Crystal record: ZnTaSbO6 (F-43m)

ZnTaSbO6 was derived from CaTaNbO6 (F-43m; itself made from CaTa2O6 by substitution) by replacing Nb by Sb, then replacing Ca by Zn.

PBEsol: plane-wave DFT (Quantum ESPRESSO), gave the structure
HSE03: hybrid DFT (VASP), at the PBEsol geometry
SevenNet-0+D3(BJ): machine-learned potential, relaxed for itself

Computing times, on virtual CPUs of a shared server
Method | k-points | One run
PBEsol (Quantum ESPRESSO) | 6×6×6 | 2.7 min on 2 CPUs
r2SCAN (VASP) | 6×6×6 | not given
HSE03 (VASP) | 3×3×3 | not given
SevenNet-0+D3(BJ) | n/a | under 1 s on 1 CPU
One run is the wall time to compute the 9-atom cell from scratch, at fixed geometry with those k-points, plus any analysis of its bands, orbitals and charges, which differs between methods.

A machine-learned potential finds that this structure, once disturbed, distorts and gains at least 294 meV per atom.

The crystal is cubic (F-43m). Its primitive cell in JSON:
{"lattice_angstrom": [[0.0, 3.8963, 3.8963], [3.8963, 0.0, 3.8963], [3.8963, 3.8963, 0.0]], "species": ["O", "O", "O", "O", "O", "O", "Zn", "Sb", "Ta"], "fractional": [[0.4998, 0.0002, 0.4998], [0.0002, 0.4998, 0.4998], [0.0002, 0.4998, 0.0002], [0.0002, 0.0002, 0.4998], [0.4998, 0.0002, 0.0002], [0.4998, 0.4998, 0.0002], [0.5, 0.5, 0.5], [0.25, 0.25, 0.25], [0.75, 0.75, 0.75]]}

Method | Band gap (eV) | Formation energy (eV/atom) | Volume per atom (Å³)
PBEsol | 0.00 | −1.646 | 13.14
HSE03 | 0.51 | n/a | n/a
SevenNet-0+D3(BJ) | n/a | −1.695 | 13.38

It has no band gap in PBEsol.

At 0 K, SevenNet-0+D3(BJ) finds it unstable, with imaginary vibration at the zone centre (down to 278i cm⁻¹).